Relaxed structures from a DFT study of O on Te's site in As2Te3 (C2/m)

They can include metastable forms and reference structures, such as a clean host or a free molecule. Learned potentials proposed many of the starting structures, and made any amorphous part.

A periodic cell (As20OTe29, charge -2), relaxed in r2SCAN+rVV10:
50
Lattice="-0.8559 0 9.9521 7.3066 -10.0542 0.0239 7.3066 10.0542 0.0239" pbc="T T T"
Te 5.372 -6.026 0.408
Te 5.43 -2.003 0.427
Te 12.714 -0.002 0.434
Te 5.434 2.007 0.43
Te 5.371 6.027 0.404
As 2.835 -2.06 1.384
As 2.843 2.062 1.376
As 10.179 -4.111 1.456
As 10.187 -0.001 1.467
As 10.176 4.117 1.461
Te 7.387 -4.017 2.714
Te 7.45 0 2.683
Te 7.386 4.01 2.721
Te 7.455 -8.056 2.785
Te 7.445 8.056 2.788
O 3.011 -0.012 3.205
Te 3.567 -3.986 3.495
Te 10.876 -2.023 3.455
Te 10.879 2.018 3.456
Te 3.566 3.981 3.484
As 1.571 -0.003 4.108
As 8.356 -6.037 4.233
As 8.401 -2.021 4.211
As 8.405 2.018 4.217
As 8.354 6.035 4.232
As 5.14 -1.263 5.417
As 5.139 1.26 5.415
As 5.409 -6.082 5.816
As 12.575 0.001 5.816
As 5.408 6.081 5.814
Te 2.9 -1.947 6.575
Te 2.899 1.949 6.569
Te 10.202 -4.058 6.653
Te 10.087 0.001 6.684
Te 10.202 4.054 6.654
Te 6.31 -8.117 7.289
Te 6.368 -4.133 7.254
Te 6.398 -0.002 7.337
Te 6.369 4.131 7.252
Te 6.31 8.114 7.286
As 3.843 -4.008 8.498
As 3.846 4.009 8.495
As 10.886 -2.032 8.622
As 3.612 0.002 8.59
As 10.885 2.035 8.627
Te 8.404 -6.101 9.648
Te 1.083 -0.004 9.59
Te 8.37 -2.047 9.667
Te 8.369 2.047 9.671
Te 8.4 6.101 9.65

A periodic cell (As20OTe29, charge +1, atomic moments summing to 0.6 μB), relaxed in r2SCAN+rVV10:
50
Lattice="-0.8559 0 9.9521 7.3066 -10.0542 0.0239 7.3066 10.0542 0.0239" pbc="T T T"
Te 12.803 0.118 0.331
Te 5.455 -5.96 0.4
Te 5.414 1.974 0.383
Te 5.291 -2.013 0.475
Te 5.608 6.033 0.452
As 2.653 -2.137 1.231
As 2.884 2.106 1.326
As 10.278 0.071 1.403
As 10.297 4.019 1.517
As 10.418 -3.929 1.578
Te 7.113 7.775 2.291
Te 7.546 -3.913 2.722
Te 7.425 3.83 2.677
Te 7.361 -7.873 2.794
Te 7.582 -0.007 2.783
Te 3.398 -3.91 3.425
Te 11.046 2.083 3.447
Te 3.678 3.959 3.424
Te 11.067 -1.978 3.501
O 1.021 -1.045 3.69
As 8.14 5.987 4.008
As 8.473 -5.913 4.22
As 8.554 -1.999 4.286
As 8.535 1.994 4.273
As 0.771 0.365 4.638
As 12.915 0.084 5.735
As 5.312 6.071 5.703
As 5.41 -5.95 5.782
As 5.509 -1.956 5.847
As 5.41 1.936 5.789
Te 2.992 -1.962 6.5
Te 2.869 2.036 6.631
Te 10.2 4.128 6.593
Te 10.184 -4.034 6.654
Te 10.211 0.025 6.666
Te 6.354 3.997 7.199
Te 6.459 8.064 7.159
Te 6.373 -7.927 7.285
Te 6.443 -4.023 7.353
Te 6.431 0.031 7.395
As 10.896 2.056 8.482
As 3.659 3.923 8.456
As 3.709 -4.016 8.571
As 11.028 -1.844 8.562
As 3.607 -0.089 8.596
Te 1.047 0.017 9.471
Te 8.436 5.966 9.518
Te 8.48 -5.994 9.682
Te 8.555 -1.995 9.699
Te 8.439 2.033 9.666

A periodic cell (As40OTe59), relaxed in r2SCAN+rVV10:
100
Lattice="-14.6132 0 -0.0479 -6.4507 10.0542 -9.9761 -6.4507 -10.0542 -9.9761" pbc="T T T"
Te -14.842 -0.005 -19.661
As -17.372 -0.002 -18.578
Te -12.718 -2.061 -17.151
Te -12.709 2.056 -17.161
Te -20.012 0.009 -17.099
O -24.469 -0.038 -16.943
Te -16.453 -2.005 -16.625
Te -16.448 2.014 -16.622
As -11.23 -0.009 -15.886
As -11.615 -3.995 -15.612
As -18.901 -2.002 -15.619
As -18.897 2.014 -15.614
As -11.619 3.993 -15.624
As -15.107 -4.018 -14.386
As -22.352 -1.987 -14.366
As -15.108 0.004 -14.409
As -22.358 1.977 -14.368
As -15.125 4.03 -14.391
Te -10.268 -6.019 -13.355
Te -10.201 -1.978 -13.373
Te -10.207 1.971 -13.371
Te -10.277 6.013 -13.36
Te -17.544 -4.024 -13.334
Te -17.536 0.004 -13.338
Te -17.557 4.037 -13.328
Te -14.017 -6.029 -12.88
Te -21.337 -4.019 -12.928
Te -14.005 -2.001 -12.899
Te -14.011 2.013 -12.907
Te -21.344 4.01 -12.932
Te -14.024 6.035 -12.881
Te -21.29 -0.003 -12.803
As -9.343 -8.038 -11.417
As -16.588 -6.05 -11.418
As -9.339 -4.015 -11.416
As -16.605 -2.015 -11.424
As -9.322 -0.003 -11.41
As -16.608 2.025 -11.423
As -9.348 4.003 -11.421
As -16.597 6.063 -11.406
As -9.35 8.02 -11.426
Te -11.874 -8.038 -10.331
Te -19.14 -6.09 -10.302
Te -11.865 -4.009 -10.33
Te -19.138 -2.046 -10.333
Te -11.86 -0.004 -10.325
Te -19.14 2.052 -10.33
Te -11.87 4.006 -10.33
Te -19.145 6.1 -10.29
Te -11.881 8.037 -10.333
Te -15.674 -8.069 -9.679
Te -8.359 -6.015 -9.699
Te -15.627 -4.03 -9.679
Te -8.349 -2.016 -9.67
Te -15.648 0.007 -9.688
Te -8.353 2.02 -9.672
Te -15.631 4.048 -9.675
Te -8.365 6.014 -9.705
Te -15.683 8.091 -9.665
As -18.286 -8.069 -8.659
As -10.896 -6.024 -8.602
As -18.139 -4.035 -8.562
As -10.881 -2.002 -8.595
As -18.192 0.011 -8.637
As -10.885 2.008 -8.594
As -18.142 4.058 -8.558
As -10.9 6.027 -8.604
As -18.289 8.102 -8.627
Te -13.509 -6.028 -7.148
Te -6.183 -4.014 -7.134
Te -13.503 -2.005 -7.14
Te -6.195 0.005 -7.126
Te -13.503 2.014 -7.136
Te -6.182 4.018 -7.122
Te -13.512 6.036 -7.148
Te -17.302 -6.109 -6.654
Te -9.975 -4.024 -6.65
Te -17.277 -2.011 -6.666
Te -17.276 2.014 -6.666
Te -9.976 4.032 -6.654
Te -17.302 6.113 -6.651
Te -9.971 0.003 -6.645
As -12.42 -4.014 -5.631
As -5.12 -2.009 -5.609
As -12.417 0.003 -5.622
As -5.116 2.013 -5.605
As -12.419 4.024 -5.63
As -16.021 -4.039 -4.493
As -16.01 4.023 -4.483
As -8.655 -2.008 -4.421
As -15.956 -0.006 -4.432
As -8.648 2.01 -4.422
Te -11.096 -2.015 -3.4
Te -3.794 -0.002 -3.383
Te -11.09 2.025 -3.403
Te -14.899 -2.045 -2.952
Te -14.891 2.031 -2.951
Te -7.575 0.001 -2.9
As -10.169 0.004 -1.439
Te -12.762 0.004 -0.439

A periodic cell (As40OTe59, charge +2), relaxed in r2SCAN+rVV10:
100
Lattice="-14.6132 0 -0.0479 -6.4507 10.0542 -9.9761 -6.4507 -10.0542 -9.9761" pbc="T T T"
Te -14.805 0.077 -19.675
As -17.348 0.063 -18.598
Te -13.036 -2.33 -17.631
Te -19.98 0.022 -17.123
Te -12.749 2.181 -17.06
Te -16.392 2.018 -16.615
Te -16.452 -1.967 -16.546
O -11.907 -1.045 -16.226
As -11.9 -4.082 -15.899
As -18.933 -1.989 -15.608
As -18.859 2.001 -15.626
As -11.494 4.128 -15.504
As -12.293 0.322 -15.269
As -15.145 -4.017 -14.44
As -22.29 1.928 -14.379
As -22.302 -1.997 -14.34
As -14.951 0.054 -14.254
As -15.031 4.021 -14.343
Te -10.284 -5.983 -13.365
Te -10.152 -1.97 -13.352
Te -10.221 6.008 -13.373
Te -17.55 -4.025 -13.319
Te -17.516 0.012 -13.326
Te -10.16 1.97 -13.32
Te -17.488 4.03 -13.323
Te -21.277 3.942 -12.979
Te -14.037 -6.025 -12.906
Te -21.318 -4.055 -12.922
Te -13.947 6.031 -12.861
Te -13.976 -2.03 -12.847
Te -21.234 -0.04 -12.796
Te -13.959 2.074 -12.731
As -9.337 -7.958 -11.477
As -16.537 -6.007 -11.466
As -16.523 5.989 -11.454
As -9.317 -4.003 -11.421
As -16.572 -2.005 -11.428
As -9.287 -0.132 -11.375
As -16.616 1.98 -11.396
As -9.368 3.843 -11.448
As -9.252 8.116 -11.365
Te -19.1 5.972 -10.46
Te -11.86 -8.024 -10.336
Te -19.11 -6.09 -10.297
Te -11.841 -4.019 -10.315
Te -19.114 -2.067 -10.326
Te -11.817 -0.033 -10.299
Te -19.138 1.983 -10.343
Te -11.799 4.015 -10.281
Te -11.799 8.042 -10.287
Te -15.653 -8.071 -9.717
Te -8.326 -6.02 -9.715
Te -15.589 -4.032 -9.701
Te -8.31 -2.06 -9.656
Te -15.626 -0.008 -9.675
Te -8.327 1.983 -9.678
Te -15.749 8.063 -9.654
Te -15.613 4.014 -9.648
Te -8.22 6.053 -9.571
As -18.348 7.968 -8.849
As -18.173 -8.042 -8.736
As -10.847 -6.031 -8.592
As -18.093 -4.024 -8.567
As -10.861 -2.063 -8.554
As -18.174 -0.028 -8.627
As -10.841 1.967 -8.578
As -18.11 3.99 -8.576
As -10.782 6.098 -8.494
Te -6.255 3.828 -7.25
Te -13.468 -6.047 -7.161
Te -13.486 6.039 -7.152
Te -6.118 -3.996 -7.07
Te -13.435 -2.018 -7.13
Te -6.156 -0.055 -7.101
Te -13.451 2.006 -7.112
Te -17.232 -6.108 -6.654
Te -9.931 -4.057 -6.65
Te -17.196 -2.022 -6.679
Te -17.266 2.001 -6.663
Te -17.497 6.104 -6.691
Te -9.91 -0.021 -6.629
Te -9.936 4.029 -6.587
As -12.385 -4.045 -5.636
As -5.018 -2.023 -5.562
As -12.348 0.004 -5.589
As -5.12 1.965 -5.618
As -12.409 4.035 -5.615
As -15.963 -4.069 -4.497
As -8.636 1.992 -4.46
As -16.028 4.047 -4.514
As -8.577 -2.018 -4.434
As -15.903 -0.015 -4.433
Te -11.025 -2.044 -3.418
Te -3.733 -0.028 -3.36
Te -11.067 2.007 -3.42
Te -14.831 -2.055 -2.957
Te -14.896 2.079 -2.983
Te -7.538 -0.014 -2.914
As -10.161 -0.019 -1.523
Te -12.743 0.016 -0.559

A periodic cell (As40OTe59, charge -2), relaxed in r2SCAN+rVV10:
100
Lattice="-14.6132 0 -0.0479 -6.4507 10.0542 -9.9761 -6.4507 -10.0542 -9.9761" pbc="T T T"
Te -14.786 0 -19.652
As -17.285 0 -18.567
Te -12.701 -2.086 -17.183
Te -12.706 2.095 -17.189
Te -19.952 0 -17.103
O -24.519 0.005 -16.844
Te -16.416 -2.023 -16.615
Te -16.418 2.023 -16.617
As -11.324 0.007 -15.852
As -11.59 -4 -15.63
As -18.862 -2.027 -15.61
As -18.865 2.03 -15.612
As -11.597 4.008 -15.636
As -22.491 -1.281 -14.705
As -22.499 1.24 -14.731
As -15.077 -4.031 -14.381
As -15.083 -0.004 -14.444
As -15.09 4.026 -14.388
Te -10.144 -6.01 -13.374
Te -10.129 -1.906 -13.425
Te -17.502 0 -13.357
Te -10.118 1.907 -13.432
Te -10.138 6.007 -13.377
Te -17.52 -4.055 -13.328
Te -17.529 4.056 -13.326
Te -13.976 -6.038 -12.886
Te -21.217 -4.148 -12.894
Te -13.977 -2.011 -12.919
Te -13.981 2.013 -12.924
Te -21.218 4.14 -12.903
Te -13.984 6.027 -12.886
Te -21.181 0.005 -12.81
As -9.072 -3.992 -11.54
As -9.066 3.99 -11.544
As -9.3 -8.023 -11.429
As -16.549 -6.073 -11.414
As -16.594 -2.026 -11.431
As -9.284 0.004 -11.442
As -16.591 2.024 -11.428
As -16.55 6.073 -11.413
As -9.3 8.011 -11.436
Te -11.824 -8.039 -10.352
Te -11.792 -3.992 -10.381
Te -11.79 0.006 -10.374
Te -11.793 3.992 -10.379
Te -11.823 8.029 -10.354
Te -19.105 -6.124 -10.295
Te -19.117 -2.059 -10.343
Te -19.116 2.057 -10.343
Te -19.108 6.124 -10.291
Te -15.631 -8.076 -9.659
Te -8.325 -6.007 -9.706
Te -15.597 -4.03 -9.67
Te -8.267 -2.019 -9.695
Te -15.625 0.002 -9.701
Te -8.265 2.022 -9.693
Te -15.596 4.04 -9.673
Te -8.321 6.008 -9.708
Te -15.632 8.079 -9.658
As -10.861 -5.971 -8.668
As -10.812 -2.05 -8.675
As -10.809 2.058 -8.669
As -10.86 5.973 -8.67
As -18.241 -8.044 -8.611
As -18.098 -4.063 -8.559
As -18.164 0.002 -8.636
As -18.098 4.066 -8.558
As -18.243 8.05 -8.61
Te -13.491 -6.028 -7.156
Te -13.453 -1.984 -7.168
Te -13.448 1.993 -7.168
Te -13.487 6.029 -7.153
Te -6.165 -4.008 -7.136
Te -6.166 0.004 -7.135
Te -6.159 4.016 -7.126
Te -9.947 -4.027 -6.677
Te -17.257 -2.011 -6.703
Te -17.254 2.01 -6.705
Te -9.94 4.03 -6.674
Te -17.282 -6.092 -6.647
Te -9.879 0 -6.617
Te -17.277 6.094 -6.65
As -12.395 -4.007 -5.667
As -12.339 0.002 -5.65
As -12.391 4.012 -5.666
As -5.074 -2.008 -5.623
As -5.067 2.014 -5.616
As -8.631 1.985 -4.452
As -15.806 -4.014 -4.411
As -8.629 -1.996 -4.449
As -15.879 -0.002 -4.417
As -15.811 4.014 -4.406
Te -11.054 -2.017 -3.398
Te -3.743 -0.001 -3.395
Te -11.053 2.017 -3.395
Te -14.821 -1.972 -2.925
Te -7.527 -0.005 -2.936
Te -14.822 1.968 -2.925
As -10.142 -0.001 -1.418
Te -12.706 0 -0.403

A periodic cell (As40OTe59), relaxed in r2SCAN+rVV10:
100
Lattice="-14.6132 0 -0.0479 -6.4507 10.0542 -9.9761 -6.4507 -10.0542 -9.9761" pbc="T T T"
Te -14.847 0.005 -19.666
As -17.384 -0.005 -18.582
Te -12.684 -2.01 -17.152
Te -12.75 2.078 -17.153
Te -20.017 -0.008 -17.104
O -24.475 0.208 -17.004
Te -16.452 -2.015 -16.637
Te -16.461 2.001 -16.628
As -11.232 0.072 -15.919
As -11.588 -3.959 -15.627
As -18.89 -2.005 -15.623
As -18.907 2.012 -15.637
As -11.631 4.027 -15.625
As -15.097 -4.051 -14.357
As -22.344 -1.997 -14.361
As -15.115 -0.022 -14.391
As -22.372 1.972 -14.363
As -15.139 3.998 -14.4
Te -10.258 -6.01 -13.355
Te -10.19 -1.956 -13.372
Te -17.534 -4.048 -13.321
Te -17.543 -0.007 -13.331
Te -10.208 1.97 -13.348
Te -17.556 4.028 -13.325
Te -10.28 6.019 -13.34
Te -14.005 -6.049 -12.858
Te -21.327 -4.024 -12.915
Te -14.005 -2.022 -12.89
Te -14.023 1.993 -12.905
Te -21.358 4.008 -12.934
Te -14.041 6.01 -12.893
Te -21.299 0 -12.803
As -9.355 -8.043 -11.421
As -16.617 -6.101 -11.375
As -9.347 -4.011 -11.42
As -16.613 -2.054 -11.423
As -9.313 -0.005 -11.398
As -16.603 1.992 -11.422
As -9.342 3.993 -11.415
As -16.58 6.028 -11.433
As -9.343 8.017 -11.412
Te -11.888 -8.042 -10.332
Te -19.16 -6.112 -10.287
Te -11.874 -4.006 -10.333
Te -19.145 -2.055 -10.327
Te -11.856 0.005 -10.329
Te -19.142 2.051 -10.326
Te -11.872 4.01 -10.325
Te -19.139 6.088 -10.295
Te -11.882 8.031 -10.332
Te -8.383 -6.01 -9.717
Te -15.65 -4.055 -9.672
Te -8.357 -2.014 -9.671
Te -15.651 -0.006 -9.691
Te -8.349 2.028 -9.667
Te -15.629 4.031 -9.696
Te -8.358 6.017 -9.709
Te -15.672 8.06 -9.699
Te -15.704 -8.114 -9.637
As -18.27 8.049 -8.692
As -18.304 -8.16 -8.557
As -10.915 -6.015 -8.608
As -18.176 -4.064 -8.583
As -10.893 -1.987 -8.598
As -18.197 0.005 -8.64
As -10.89 2.02 -8.6
As -18.138 4.043 -8.563
As -10.899 6.035 -8.602
Te -13.524 -6.023 -7.156
Te -13.502 2.016 -7.153
Te -13.497 6.031 -7.154
Te -6.195 -3.995 -7.133
Te -13.507 -1.998 -7.144
Te -6.195 0.021 -7.134
Te -6.168 4.047 -7.134
Te -17.325 -6.104 -6.654
Te -9.99 -4.03 -6.66
Te -17.292 -2.014 -6.672
Te -9.974 -0.002 -6.658
Te -17.28 2.016 -6.677
Te -9.979 4.024 -6.666
Te -17.289 6.106 -6.678
As -12.425 -4.009 -5.645
As -5.126 -1.987 -5.619
As -12.415 0.009 -5.642
As -5.117 2.037 -5.619
As -12.417 4.019 -5.647
As -16.038 -4.042 -4.492
As -15.998 4.016 -4.465
As -8.664 -2.017 -4.42
As -15.968 -0.009 -4.429
As -8.649 2.007 -4.39
Te -11.095 -2.023 -3.401
Te -3.797 0.001 -3.372
Te -11.091 2.011 -3.382
Te -14.914 -2.047 -2.956
Te -7.585 -0.013 -2.89
Te -14.901 2.027 -2.933
As -10.17 -0.017 -1.436
Te -12.761 -0.018 -0.427

A periodic cell (As20OTe29), relaxed in r2SCAN+rVV10:
50
Lattice="-0.8559 0 9.9521 7.3066 -10.0542 0.0239 7.3066 10.0542 0.0239" pbc="T T T"
Te 5.413 -6.006 0.311
Te 12.716 -0.02 0.314
Te 5.411 5.972 0.321
Te 5.34 -2.004 0.368
Te 5.318 1.958 0.374
As 10.164 -0.03 1.303
As 2.695 -2.044 1.377
As 2.683 1.999 1.396
As 10.228 -4.052 1.466
As 10.235 3.994 1.528
Te 7.541 -4.002 2.744
Te 7.527 -0.013 2.741
Te 7.448 -8.002 2.814
Te 7.581 3.976 2.809
Te 7.498 7.981 2.854
O 2.997 0.033 3.223
Te 3.724 -3.993 3.345
Te 3.676 3.951 3.334
Te 11.024 -2.043 3.36
Te 11.045 1.991 3.367
As 8.508 -6.035 4.24
As 8.551 -2.006 4.216
As 1.608 -0.016 4.174
As 8.573 1.95 4.253
As 8.579 6.027 4.308
As 5.173 -6.026 5.656
As 5.163 -1.962 5.685
As 12.487 -0.019 5.697
As 5.227 1.934 5.738
As 5.196 5.983 5.676
Te 2.697 -1.99 6.488
Te 2.749 1.99 6.549
Te 10.057 -4.08 6.618
Te 10.042 -0.023 6.62
Te 10.044 4.034 6.637
Te 6.228 -8.033 7.097
Te 6.233 -4.006 7.14
Te 6.236 8.009 7.12
Te 6.249 3.98 7.18
Te 6.203 -0.033 7.251
As 10.882 2 8.539
As 3.61 -4.035 8.625
As 10.907 -2.075 8.551
As 3.524 -0.012 8.636
As 3.581 3.964 8.569
Te 8.386 -2.061 9.621
Te 0.961 -0.027 9.604
Te 8.379 2.011 9.634
Te 8.336 -6.099 9.655
Te 8.346 6.052 9.675

A periodic cell (As40OTe59), relaxed in r2SCAN+rVV10:
100
Lattice="-14.6132 0 -0.0479 -6.4507 10.0542 -9.9761 -6.4507 -10.0542 -9.9761" pbc="T T T"
Te -14.832 0 -19.653
As -17.376 0.004 -18.583
Te -12.693 -2.051 -17.152
Te -12.701 2.076 -17.155
Te -20.001 0.012 -17.097
O -24.449 0.03 -16.871
Te -16.446 -2.018 -16.637
Te -16.437 2.015 -16.628
As -11.228 0.019 -15.851
As -11.606 -3.993 -15.628
As -18.886 -1.995 -15.62
As -18.88 2.025 -15.619
As -11.616 4.021 -15.625
As -15.13 -4.044 -14.395
As -22.38 -2.001 -14.393
As -15.126 -0.012 -14.421
As -22.39 1.977 -14.393
As -15.155 4.014 -14.411
Te -10.274 -6.038 -13.351
Te -10.218 -1.98 -13.385
Te -10.226 1.983 -13.378
Te -17.556 -4.044 -13.333
Te -17.551 0.004 -13.35
Te -17.57 4.049 -13.331
Te -10.275 6.036 -13.345
Te -21.353 -4.027 -12.951
Te -14.028 -6.049 -12.891
Te -14.025 -2.023 -12.919
Te -14.037 2.002 -12.92
Te -21.371 4.005 -12.949
Te -14.041 6.022 -12.904
Te -21.321 -0.003 -12.835
As -9.342 -8.053 -11.414
As -16.588 -6.088 -11.414
As -9.353 -4.033 -11.429
As -16.62 -2.044 -11.441
As -9.333 -0.01 -11.434
As -16.618 2.008 -11.435
As -9.356 4.009 -11.425
As -16.585 6.055 -11.413
As -9.336 8.023 -11.415
Te -19.155 -2.05 -10.353
Te -11.878 -8.046 -10.33
Te -19.143 -6.112 -10.294
Te -11.881 -4.015 -10.338
Te -11.874 0.003 -10.342
Te -19.158 2.056 -10.345
Te -11.886 4.023 -10.34
Te -19.136 6.12 -10.275
Te -11.874 8.046 -10.328
Te -15.67 -8.079 -9.674
Te -8.372 -6.008 -9.713
Te -15.636 -4.034 -9.694
Te -8.367 -2.009 -9.696
Te -15.667 0 -9.711
Te -8.362 2.014 -9.695
Te -15.632 4.033 -9.697
Te -8.361 6.004 -9.714
Te -15.661 8.075 -9.683
As -18.211 0.012 -8.659
As -18.277 -8.069 -8.627
As -10.911 -6.009 -8.606
As -18.15 -4.019 -8.576
As -10.899 -1.99 -8.614
As -10.895 2.021 -8.62
As -18.139 4.046 -8.57
As -10.9 6.029 -8.609
As -18.266 8.088 -8.637
Te -13.508 2.017 -7.156
Te -13.5 6.04 -7.156
Te -13.512 -6.016 -7.146
Te -6.187 -3.996 -7.137
Te -13.508 -1.995 -7.147
Te -6.21 0.012 -7.149
Te -6.182 4.019 -7.142
Te -17.309 -6.081 -6.667
Te -9.98 -4.018 -6.668
Te -17.293 -2.002 -6.69
Te -9.983 0.001 -6.676
Te -17.291 2 -6.685
Te -9.99 4.017 -6.672
Te -17.294 6.083 -6.662
As -12.411 -3.998 -5.639
As -5.129 -1.986 -5.632
As -12.419 0.013 -5.645
As -5.131 2.019 -5.631
As -12.427 4.022 -5.649
As -16.031 -4.029 -4.491
As -16.024 4 -4.486
As -8.666 -2.015 -4.427
As -15.948 -0.011 -4.418
As -8.661 1.991 -4.419
Te -11.097 -2.01 -3.397
Te -3.782 -0.003 -3.374
Te -11.093 2.012 -3.39
Te -14.895 -2.05 -2.945
Te -7.58 -0.01 -2.908
Te -14.898 2.026 -2.939
As -10.16 -0.01 -1.431
Te -12.745 -0.001 -0.413

A periodic cell (As20OTe29, charge +2), relaxed in r2SCAN+rVV10:
50
Lattice="-0.8559 0 9.9521 7.3066 -10.0542 0.0239 7.3066 10.0542 0.0239" pbc="T T T"
Te 5.358 -6.018 0.248
Te 12.624 -0.036 0.267
Te 5.346 6.029 0.31
Te 5.378 -2.047 0.411
Te 5.494 2.057 0.447
As 2.802 -2.084 1.254
As 2.963 1.976 1.323
As 10.066 -0.109 1.432
As 10.035 -4.205 1.637
As 10.162 4.053 1.567
Te 7.279 -8.159 2.658
Te 7.306 7.95 2.671
Te 7.481 -3.976 2.788
Te 7.548 -0.018 2.832
Te 7.548 4.067 2.786
Te 3.691 -3.849 3.361
Te 11.087 -2.078 3.399
Te 10.965 2.066 3.402
Te 3.579 3.861 3.42
As 8.395 -6.31 4.312
As 8.582 -1.995 4.311
As 8.509 1.978 4.332
As 8.479 6.063 4.264
As 0.161 -0.076 4.367
O 5.348 1.69 4.455
As 5.044 -5.882 5.437
As 12.361 -0.241 5.435
As 5.672 -1.997 5.747
As 5.19 5.928 5.658
As 5.008 1.77 6.087
Te 3.145 -1.741 6.341
Te 10.036 -4.18 6.618
Te 9.514 -0.027 6.614
Te 1.458 2 6.604
Te 9.946 4.166 6.552
Te 6.019 -8.053 6.936
Te 6.179 8.012 7.004
Te 6.283 -4.18 7.162
Te 6.328 4.016 7.193
Te 6.704 -0.074 7.407
As 3.57 -4.094 8.407
As 10.724 -2.111 8.553
As 3.775 4.078 8.643
As 3.717 -0.184 8.652
As 10.742 1.981 8.738
Te 1.206 -0.01 9.361
Te 8.336 6.082 9.582
Te 8.447 -6.159 9.705
Te 8.287 -2.123 9.737
Te 8.281 2.074 9.778

A periodic cell (As20OTe29, charge -2), relaxed in r2SCAN+rVV10:
50
Lattice="-0.8559 0 9.9521 7.3066 -10.0542 0.0239 7.3066 10.0542 0.0239" pbc="T T T"
Te 12.844 0.012 0.248
Te 5.449 -5.901 0.348
Te 5.436 -1.884 0.388
Te 5.432 1.918 0.387
Te 5.457 5.924 0.357
As 10.224 -4.135 1.311
As 10.219 4.159 1.31
As 10.397 0.009 1.427
As 2.924 -1.532 1.573
As 2.923 1.576 1.564
O 3.301 0.022 2.519
Te 7.384 -8.028 2.675
Te 7.39 8.051 2.684
Te 7.594 -3.981 2.859
Te 7.723 0.009 2.886
Te 7.599 4.005 2.868
Te 3.728 -3.844 3.42
Te 11.242 -2.03 3.415
Te 11.243 2.048 3.414
Te 3.723 3.863 3.419
As 8.542 -6.096 4.204
As 8.553 6.12 4.216
As 8.781 -2.012 4.332
As 8.787 2.029 4.337
As 0.268 0.014 4.356
As 12.448 0.016 5.335
As 5.18 -5.933 5.65
As 5.19 -1.989 5.691
As 5.192 2.006 5.684
As 5.192 5.963 5.653
Te 10.065 -4.07 6.618
Te 2.738 -1.962 6.609
Te 2.743 1.989 6.61
Te 10.05 4.094 6.616
Te 9.777 0.006 6.865
Te 6.185 -8.038 6.961
Te 6.193 8.063 6.966
Te 6.288 -3.946 7.174
Te 6.152 0.01 7.238
Te 6.29 3.963 7.17
As 10.925 -1.954 8.424
As 10.911 1.976 8.413
As 3.588 0.016 8.453
As 3.642 -3.864 8.686
As 3.644 3.904 8.678
Te 0.986 0.013 9.483
Te 8.383 -6.085 9.675
Te 8.488 -2.031 9.728
Te 8.48 2.052 9.731
Te 8.381 6.116 9.687

A periodic cell (As20OTe29, charge -2), relaxed in r2SCAN+rVV10:
50
Lattice="-0.8559 0 9.9521 7.3066 -10.0542 0.0239 7.3066 10.0542 0.0239" pbc="T T T"
Te 5.447 -2.026 0.2
Te 5.412 -5.989 0.251
Te 12.752 -0.038 0.418
Te 5.288 1.938 0.535
Te 5.304 6.003 0.489
As 2.865 -2.179 1.222
As 10.202 3.96 1.311
As 10.029 -4.114 1.407
As 10.205 -0.053 1.435
As 2.523 1.701 1.866
Te 7.372 -3.928 2.699
Te 7.49 0.015 2.673
Te 7.276 -8.025 2.83
Te 7.523 4.109 2.771
Te 7.861 8.297 3.035
Te 3.809 -4.069 3.298
Te 10.917 -2.018 3.396
Te 10.948 2.004 3.37
Te 3.426 4.001 3.473
O 4.056 -0.615 3.889
As 2.397 0.098 4.017
As 8.207 -5.992 4.208
As 8.456 -1.972 4.203
As 8.473 2.055 4.163
As 8.717 6.1 4.338
As 4.801 -1.729 5.179
As 5.339 -6.063 5.721
As 12.601 -0.067 5.807
As 5.193 2.175 5.775
As 5.375 6.003 5.884
Te 2.56 -1.958 6.543
Te 10.19 -4.045 6.629
Te 10.133 -0.032 6.645
Te 10.141 3.958 6.555
Te 2.702 2.103 6.661
Te 6.12 0.028 6.943
Te 6.232 -4.015 7.114
Te 6.309 -8.106 7.225
Te 6.362 4.022 7.38
Te 6.286 8.031 7.371
As 3.71 -4.015 8.321
As 10.853 -2.111 8.607
As 10.974 1.946 8.597
As 3.571 0.11 8.673
As 3.494 3.895 8.803
Te 8.321 -2.001 9.61
Te 8.415 1.965 9.584
Te 8.333 6.002 9.564
Te 8.269 -6.08 9.676
Te 0.993 -0.018 9.692
